Relaxed structures: K3Ta2NbO9

One point defect at a time was put into K3Ta2NbO9: O vacancy (site 2 of 4); K vacancy (site 2 of 2). The perfect cell has 30 atoms. Its lattice was held, and the atoms relaxed.

K3Ta2NbO9 (P4/mmm), relaxed in PBEsol (Quantum ESPRESSO):
{"group": "P4/mmm", "cell": {"a": 3.979, "c": 11.937}, "sites": [["K", "1d", 0.5, 0.5, 0.5], ["K", "2h", 0.5, 0.5, 0.1661], ["Nb", "1a", 0, 0, 0], ["O", "1b", 0, 0, 0.5], ["O", "2f", 0, 0.5, 0], ["O", "2g", 0, 0, 0.1669], ["O", "4i", 0, 0.5, 0.3334], ["Ta", "2g", 0, 0, 0.3335]]}

A neutral O vacancy (site 2 of 4) in K3Ta2NbO9 (P4/mmm), 30-atom cell, spin-polarized, relaxed in PBEsol (Quantum ESPRESSO):
29
Lattice="0 5.6265 0 0 0 -5.6265 -11.9368 2.8132 2.8132" pbc="T T T"
O -3.927 1.388 -4.238
O -0.048 1.392 -4.235
O -3.927 4.238 -4.238
O -0.048 4.235 -4.235
Nb -11.781 2.813 -2.813
O -9.904 2.813 -2.813
Ta -7.887 2.813 -2.813
O -5.921 2.813 -2.813
Ta -3.942 2.813 -2.813
O -2.014 2.813 -2.813
Nb -0.045 2.813 -2.813
K -9.945 5.626 -2.813
K -5.998 5.626 -2.813
K -1.975 5.626 -2.813
O -3.927 1.388 -1.388
O -0.048 1.392 -1.392
O -7.95 4.22 -1.406
O -3.927 4.238 -1.388
O -0.048 4.235 -1.392
O -7.95 7.033 -1.406
K -9.945 2.813 0
K -5.998 2.813 0
K -1.975 2.813 0
O -9.973 5.626 0
Ta -8.056 5.626 0
O -5.987 5.626 0
Ta -4.147 5.626 0
O -7.95 4.22 1.406
O -7.95 7.033 1.406

A neutral K vacancy (site 2 of 2) in K3Ta2NbO9 (P4/mmm), 30-atom cell, relaxed in PBEsol (Quantum ESPRESSO):
{"group": "I4/mmm", "cell": {"a": 5.626, "c": 23.874}, "sites": [["K", "2a", 0, 0, 0], ["K", "4e", 0, 0, 0.1667], ["K", "4e", 0, 0, 0.3345], ["Nb", "4d", 0, 0.5, 0.25], ["O", "4c", 0, 0.5, 0], ["O", "8f", 0.25, 0.25, 0.25], ["O", "8g", 0, 0.5, 0.1668], ["O", "16m", 0.2477, 0.2477, 0.0844], ["Ta", "8g", 0, 0.5, 0.0818]]}
